Relaxed structures: Ca2Pt2GaSn3

Films of Ca2Pt2GaSn3 with (010) faces were cut to different thicknesses. Each has the bulk's composition, and bare surfaces. Indices refer to the conventional cell of the ordered crystal (Cm). The in-plane lattice was held at the bulk's, and all atoms relaxed.

Ca2Pt2GaSn3 (Cm), relaxed in PBEsol:
{"group": "Cm", "cell": {"a": 10.7, "b": 4.369, "c": 7.325, "beta": 90.38}, "sites": [["Ca", "2a", 0.1435, 0, 0.5244], ["Ca", "2a", 0.4969, 0.5, 0.0013], ["Ga", "2a", 0.2202, 0.5, 0.8026], ["Pt", "2a", 0.2719, 0, 0.9911], ["Pt", "2a", 0.3578, 0.5, 0.5073], ["Sn", "2a", 0.2044, 0.5, 0.2013], ["Sn", "2a", 0.4253, 0, 0.2974], ["Sn", "2a", 0.4361, 0, 0.7093]]}

The (010) surface of Ca2Pt2GaSn3 (Cm), 4.4 Å film, relaxed in PBEsol:
16
Lattice="7.3248 0 0 -0.0706 10.6994 0 0 0 15.1845" pbc="T T F"
Sn 5.139 10.007 6.231
Sn 1.516 2.312 6.341
Sn 2.112 9.896 6.313
Ga 5.823 2.292 6.527
Ca 3.701 6.782 6.632
Ca 7.265 5.369 6.653
Pt 7.224 8.351 6.719
Pt 3.777 3.74 6.79
Pt 3.742 9.089 8.395
Ca 7.3 0.019 8.532
Pt 7.259 3.002 8.466
Ca 3.736 1.433 8.553
Ga 5.788 7.642 8.657
Sn 1.48 7.661 8.843
Sn 2.147 4.546 8.872
Sn 5.174 4.657 8.954

The (010) surface of Ca2Pt2GaSn3 (Cm), 4.4 Å film, relaxed in r2SCAN:
16
Lattice="7.3788 0.0136 0 -0.0513 10.8223 0 0 0 15.1845" pbc="T T F"
Sn 5.187 10.11 6.244
Sn 1.527 2.351 6.326
Sn 2.156 10 6.301
Ga 5.866 2.357 6.537
Ca 3.734 6.855 6.646
Ca 7.349 5.462 6.673
Pt 7.3 8.46 6.731
Pt 3.796 3.782 6.782
Pt 3.771 9.193 8.402
Ca 7.374 0.051 8.511
Ca 3.76 1.444 8.539
Pt 7.326 3.049 8.454
Ga 5.841 7.768 8.648
Sn 2.182 4.589 8.883
Sn 5.213 4.698 8.94
Sn 1.501 7.763 8.859

The (010) surface of Ca2Pt2GaSn3 (Cm), 6.6 Å film, relaxed in PBEsol:
24
Lattice="7.3248 0 0 -0.0706 10.6994 0 0 0 17.3689" pbc="T T F"
Sn 1.541 2.283 6.242
Ca 0.004 5.256 6.342
Sn 2.062 9.843 6.253
Sn 5.049 9.994 6.426
Ca 3.809 6.909 6.479
Ga 5.864 2.303 6.704
Pt 7.132 8.283 6.733
Pt 3.81 3.781 6.755
Ca 0.069 0.038 8.684
Ca 3.592 1.422 8.684
Pt 0.053 3.012 8.684
Sn 2.162 4.582 8.684
Sn 5.318 4.792 8.684
Sn 1.439 7.533 8.684
Ga 5.699 7.746 8.684
Pt 3.565 9.119 8.684
Pt 3.81 3.781 10.614
Pt 7.132 8.283 10.636
Ga 5.864 2.303 10.665
Ca 3.809 6.909 10.89
Sn 5.049 9.994 10.943
Ca 0.004 5.256 11.027
Sn 1.541 2.283 11.127
Sn 2.062 9.843 11.116

The (010) surface of Ca2Pt2GaSn3 (Cm), 6.6 Å film, relaxed in r2SCAN:
24
Lattice="7.3788 0.0136 0 -0.0513 10.8223 0 0 0 17.3689" pbc="T T F"
Sn 1.565 2.326 6.221
Sn 2.109 9.963 6.243
Ca 0.006 5.307 6.343
Sn 5.102 10.093 6.421
Ca 3.843 7.003 6.47
Ga 5.913 2.377 6.695
Pt 7.211 8.39 6.743
Pt 3.841 3.837 6.755
Ca 0.064 0.063 8.684
Ca 3.636 1.418 8.684
Pt 0.031 3.061 8.684
Sn 2.172 4.605 8.684
Sn 5.338 4.855 8.684
Sn 1.476 7.621 8.684
Ga 5.769 7.838 8.684
Pt 3.618 9.203 8.684
Pt 3.841 3.837 10.614
Pt 7.211 8.39 10.626
Ga 5.913 2.377 10.674
Ca 3.843 7.003 10.899
Sn 5.102 10.093 10.948
Ca 0.006 5.307 11.026
Sn 1.565 2.326 11.148
Sn 2.109 9.963 11.126

The (010) surface of Ca2Pt2GaSn3 (Cm), 8.7 Å film, relaxed in PBEsol:
32
Lattice="7.3248 0 0 -0.0706 10.6994 0 0 0 19.5534" pbc="T T F"
Sn 2.051 9.795 6.222
Sn 1.527 2.315 6.261
Ca 7.223 5.233 6.422
Sn 5.028 10.003 6.387
Ca 3.896 6.913 6.537
Ga 5.936 2.34 6.603
Pt 3.874 3.795 6.726
Pt 7.035 8.25 6.741
Ca 0.098 0.035 8.529
Ca 3.704 1.475 8.584
Sn 2.152 4.553 8.62
Sn 1.446 7.537 8.607
Pt 3.596 9.159 8.716
Pt -0.011 2.969 8.781
Sn 5.225 4.711 8.817
Ga 5.754 7.714 8.815
Ga 5.79 2.364 10.738
Sn 5.19 10.061 10.737
Pt 3.631 3.809 10.838
Pt -0.046 8.318 10.772
Sn 1.482 2.188 10.947
Sn 2.116 9.903 10.933
Ca 0.063 5.385 11.025
Ca 3.669 6.825 10.969
Pt 7.07 2.9 12.813
Pt 3.839 9.144 12.827
Ga 5.901 7.69 12.95
Ca 3.931 1.564 13.017
Ca 7.188 10.583 13.132
Sn 5.063 4.653 13.167
Sn 2.086 4.446 13.332
Sn 1.492 7.665 13.292

The (010) surface of Ca2Pt2GaSn3 (Cm), 8.7 Å film, relaxed in r2SCAN:
32
Lattice="7.3788 0.0136 0 -0.0513 10.8223 0 0 0 19.5534" pbc="T T F"
Sn 1.545 2.372 6.239
Sn 2.092 9.904 6.208
Ca 7.281 5.313 6.409
Sn 5.073 10.096 6.385
Ca 3.935 6.998 6.528
Ga 5.999 2.414 6.603
Pt 3.925 3.854 6.722
Pt 7.091 8.345 6.741
Ca 0.101 0.056 8.512
Ca 3.732 1.48 8.562
Sn 2.174 4.599 8.603
Sn 1.471 7.631 8.593
Pt 3.631 9.255 8.729
Pt -0.002 3.012 8.795
Sn 5.265 4.757 8.822
Ga 5.812 7.819 8.818
Ga 5.838 2.407 10.736
Sn 5.239 10.168 10.732
Pt 3.657 3.844 10.824
Pt -0.028 8.423 10.758
Sn 1.497 2.22 10.96
Ca 0.076 5.467 11.041
Ca 3.707 6.891 10.991
Sn 2.149 10.01 10.951
Pt 7.117 2.934 12.812
Pt 3.899 9.265 12.832
Ca 3.96 1.587 13.026
Ga 5.974 7.826 12.951
Ca 7.255 10.724 13.144
Sn 5.099 4.685 13.168
Sn 2.118 4.492 13.346
Sn 1.519 7.783 13.315

The (010) surface of Ca2Pt2GaSn3 (Cm), 10.9 Å film, relaxed in PBEsol:
40
Lattice="7.3248 0 0 -0.0706 10.6994 0 0 0 21.7379" pbc="T T F"
Sn 1.511 2.311 6.264
Sn 2.067 9.818 6.286
Sn 5.054 9.994 6.331
Ca 7.217 5.248 6.382
Ca 3.881 6.916 6.52
Ga 5.921 2.337 6.552
Pt 3.846 3.775 6.696
Pt 7.082 8.267 6.736
Ca 0.011 0.016 8.581
Ca 3.773 1.48 8.618
Sn 2.133 4.522 8.595
Sn 1.454 7.557 8.635
Pt 3.655 9.159 8.7
Pt 7.255 2.953 8.771
Sn 5.2 4.704 8.767
Ga 5.791 7.718 8.793
Sn 1.477 2.163 10.869
Ga 5.834 2.367 10.869
Pt 3.641 3.834 10.869
Ca 0.082 5.342 10.869
Ca 3.707 6.869 10.869
Pt 7.254 8.273 10.869
Sn 2.119 9.925 10.869
Sn 5.135 10.018 10.869
Ga 5.791 7.718 12.944
Pt 7.255 2.953 12.967
Sn 5.2 4.704 12.971
Pt 3.655 9.159 13.038
Ca 3.773 1.48 13.12
Sn 2.133 4.522 13.143
Sn 1.454 7.557 13.103
Ca 0.011 0.016 13.157
Pt 3.846 3.775 15.042
Pt 7.082 8.267 15.002
Ga 5.921 2.337 15.186
Ca 3.881 6.916 15.217
Ca 7.217 5.248 15.356
Sn 5.054 9.994 15.407
Sn 1.511 2.311 15.474
Sn 2.067 9.818 15.452

The (010) surface of Ca2Pt2GaSn3 (Cm), 10.9 Å film, relaxed in r2SCAN:
40
Lattice="7.3788 0.0136 0 -0.0513 10.8223 0 0 0 21.7379" pbc="T T F"
Sn 1.523 2.362 6.235
Sn 2.109 9.924 6.265
Sn 5.101 10.09 6.32
Ca 7.291 5.333 6.37
Ga 5.978 2.412 6.549
Ca 3.919 7 6.511
Pt 3.877 3.826 6.69
Pt 7.149 8.372 6.733
Ca 0.014 0.039 8.557
Ca 3.802 1.483 8.594
Sn 2.158 4.565 8.59
Sn 1.475 7.655 8.627
Pt 3.69 9.256 8.705
Pt 7.318 3.011 8.777
Sn 5.239 4.744 8.758
Ga 5.852 7.837 8.787
Sn 1.499 2.192 10.869
Ga 5.892 2.416 10.869
Pt 3.678 3.871 10.869
Ca 0.084 5.421 10.869
Ca 3.751 6.938 10.869
Pt 7.323 8.387 10.869
Sn 2.148 10.039 10.869
Sn 5.183 10.12 10.869
Pt 7.318 3.011 12.961
Sn 5.239 4.744 12.98
Ga 5.852 7.837 12.95
Pt 3.69 9.256 13.033
Ca 3.802 1.483 13.144
Sn 2.158 4.565 13.147
Sn 1.475 7.655 13.111
Ca 0.014 0.039 13.181
Pt 3.877 3.826 15.047
Pt 7.149 8.372 15.005
Ga 5.978 2.412 15.189
Ca 3.919 7 15.227
Ca 7.291 5.333 15.368
Sn 5.101 10.09 15.418
Sn 1.523 2.362 15.503
Sn 2.109 9.924 15.473
